Crystal record: MoV3S6Se2 (C2/m)

MoV3S6Se2 was modelled from MoSn3S6Se2 (C2/m; itself made from SnS2 by substitution) by replacing Sn by V.

The geometry is from r2SCAN (VASP, 500 eV cutoff) under symmetry constraints. Values from PBEsol (VASP) and the machine-learned potential PET-MAD-S 1.6 follow a separate relaxation.

Computing times, on virtual CPUs of a shared Intel Xeon server
Method | k-points | One run
r2SCAN (VASP) | 5×5×5 | not given
r2SCAN (GPAW) | 5×5×5 | 6.2 min on 8 CPUs
PBEsol (VASP) | 5×5×5 | not given
PET-MAD-S 1.6 | n/a | under 1 s on 1 CPU
One run is the wall time to compute the 12-atom cell from scratch, at fixed geometry with those k-points, plus any analysis of its bands, orbitals and charges, which differs between methods.

A machine-learned potential finds that this structure, once disturbed, distorts and gains at least 24 meV per atom. The formation energy's elemental references include the S8 molecule. The density of states is a broadened average over interpolated bands, and can be 20% or more from the value at the Fermi level itself.

The crystal is monoclinic (C2/m). Its primitive cell in POSCAR format:
MoV3S6Se2
1.0
5.8038 -3.3935 0.0425
5.8038 3.3935 0.0425
-3.8292 0 5.454
S Se Mo V
6 2 1 3
Direct
0.751 0.2546 0.2569
0.248 0.248 0.7437
0.2546 0.751 0.2569
0.249 0.7454 0.7431
0.752 0.752 0.2563
0.7454 0.249 0.7431
0.2643 0.2643 0.2431
0.7357 0.7357 0.7569
0 0 0
0.5 0 0.5
0 0 0.5
0 0.5 0.5

Property | Method and value
Formation energy (eV/atom) | r2SCAN gives −0.801, PBEsol gives −0.757, PET-MAD-S 1.6 gives −0.829
Volume per atom (Å³) | r2SCAN gives 18.00, PBEsol gives 16.84, PET-MAD-S 1.6 gives 17.95
Bulk modulus (GPa) | PET-MAD-S 1.6 gives 71
Density of states within 0.4 eV of E_F (states/eV per atom) | r2SCAN gives 0.72, PBEsol gives 0.64

It has no band gap in r2SCAN, and the states at the Fermi level are mainly V d.

At 0 K, PET-MAD-S 1.6 finds no imaginary vibration at the zone centre.